Computed properties of Ti4GaSn (P-3m1)

This crystal was modelled from Ti2Sn (P63/mmc) by making a 2 + 2 superlattice of Sn and Ga (0001) planes.

How was it computed?
PBEsol: plane-wave DFT (Quantum ESPRESSO), gave the structure
MACE-MPA-0: machine-learned potential, relaxed for itself

Computing times, on virtual CPUs of a shared server
Method | k-points | One run
PBEsol (Quantum ESPRESSO) | 8×8×3 | 5.3 min on 8 CPUs
MACE-MPA-0 | n/a | under 1 s on 1 CPU
One run is the wall time to compute the 12-atom cell from scratch, at fixed geometry with those k-points, plus any analysis of its bands, orbitals and charges, which differs between methods.

The density of states is a broadened average over interpolated bands, and can be 20% or more from the value at the Fermi level itself.

Where are the atoms?
Trigonal, P-3m1 (No. 164), with a = 4.592 Å, c = 10.942 Å
Ti 2d (2/3, 1/3, 0.1392), 2d (1/3, 2/3, 0.3783), 1a (0, 0, 0), 1b (0, 0, 1/2), 2c (0, 0, 0.2545)
Ga 2d (2/3, 1/3, 0.3795)
Sn 2d (1/3, 2/3, 0.1224)

What does the calculation predict?
Formation energy (eV/atom): PBEsol gives −0.415, MACE-MPA-0 gives −0.367
Volume per atom (Å³): PBEsol gives 16.65, MACE-MPA-0 gives 17.27
Bulk modulus (GPa): MACE-MPA-0 gives 134
Density of states within 0.4 eV of E_F (states/eV per atom): PBEsol gives 0.95

It has no band gap in PBEsol, and the states at the Fermi level are mainly Ti d.

What is known of its stability?
At 0 K, MACE-MPA-0 finds no imaginary vibration in a supercell of 48 atoms.